Relaxed structures: ZrSnSe4

Biaxial strain was applied to a sheet of ZrSnSe4 in its plane. Positive strain is tensile. Only the atoms relaxed in the strained cells.

A sheet of ZrSnSe4, -2.4% biaxial strain in its plane, relaxed in PBEsol:
6
Lattice="3.6289 0 0 0 6.518 0 0 0 16.1941" pbc="T T F"
Se 1.814 1.114 6.474
Se 0 4.305 6.46
Sn 0 0 8.097
Zr 1.814 3.259 8.097
Se 0 2.213 9.735
Se 1.814 5.404 9.72

A sheet of ZrSnSe4, -1.2% biaxial strain in its plane, relaxed in PBEsol:
6
Lattice="3.6735 0 0 0 6.5982 0 0 0 16.1941" pbc="T T F"
Se 1.837 1.124 6.494
Se 0 4.356 6.48
Sn 0 0 8.097
Zr 1.837 3.299 8.097
Se 0 2.242 9.715
Se 1.837 5.474 9.7

A sheet of ZrSnSe4, +1.2% biaxial strain in its plane, relaxed in PBEsol:
6
Lattice="3.7628 0 0 0 6.7584 0 0 0 16.1941" pbc="T T F"
Se 1.881 1.143 6.535
Se 0 4.456 6.522
Sn 0 0 8.097
Zr 1.881 3.379 8.097
Se 0 2.303 9.672
Se 1.881 5.616 9.659

A sheet of ZrSnSe4, +2.4% biaxial strain in its plane, relaxed in PBEsol:
6
Lattice="3.8074 0 0 0 6.8386 0 0 0 16.1941" pbc="T T F"
Se 0 4.506 6.544
Se 1.904 1.153 6.555
Sn 0 0 8.097
Zr 1.904 3.419 8.097
Se 0 2.333 9.65
Se 1.904 5.686 9.639
